Computed properties of Co2GePd2Si5 (P4mm)

Co2GePd2Si5 was built from Co2PtPd2Si5 (P4mm; itself made from CoSi by substitution) by replacing Pt by Ag, then replacing Ag by Ge.

Method
PBEsol: plane-wave DFT (VASP), gave the structure
MACE-MPA-0: machine-learned potential, relaxed for itself
r2SCAN: meta-GGA DFT (VASP), relaxed for itself

Computing times, on virtual CPUs of a shared server
Method | k-points | One run
PBEsol (VASP) | 11×11×2 | 2.8 min on 1 CPU
r2SCAN (VASP) | 11×11×2 | 3.1 min on 6 CPUs
MACE-MPA-0 | n/a | under 1 s on 1 CPU
One run is the wall time to compute the 10-atom cell from scratch, at fixed geometry with those k-points, plus any analysis of its bands, orbitals and charges, which differs between methods.

A machine-learned potential finds that this structure, once disturbed, distorts and gains at least 157 meV per atom. The density of states is a broadened average over interpolated bands, and can be 20% or more from the value at the Fermi level itself. The properties listed below are for a state with no moment on Co.

Properties
Property | Method and value
Formation energy (eV/atom) | PBEsol gives −0.266, MACE-MPA-0 gives −0.186, r2SCAN gives −0.028
Volume per atom (Å³) | PBEsol gives 12.95, MACE-MPA-0 gives 13.32, r2SCAN gives 13.04
Density of states at E_F (states/eV per atom) | PBEsol gives 0.53, r2SCAN gives 0.47

It has no band gap in PBEsol.

Stability
At 0 K, MACE-MPA-0 finds it unstable, with imaginary vibration at the zone centre (down to 83i cm⁻¹).

Structure
data_Co2GePd2Si5
_symmetry_space_group_name_H-M 'P4mm'
_symmetry_Int_Tables_number 99
_cell_length_a 2.854
_cell_length_b 2.854
_cell_length_c 15.895
_cell_angle_alpha 90
_cell_angle_beta 90
_cell_angle_gamma 90
loop_
_atom_site_label
_atom_site_fract_x
_atom_site_fract_y
_atom_site_fract_z
Si1 0.5 0.5 0.1186
Si2 0.5 0.5 0.3264
Si3 0.5 0.5 0.4901
Si4 0.5 0.5 0.7005
Si5 0.5 0.5 0.8662
Co1 0 0 0.4054
Co2 0 0 0.7798
Pd1 0 0 0.2247
Pd2 0 0 0.5976
Ge1 0 0 0.9908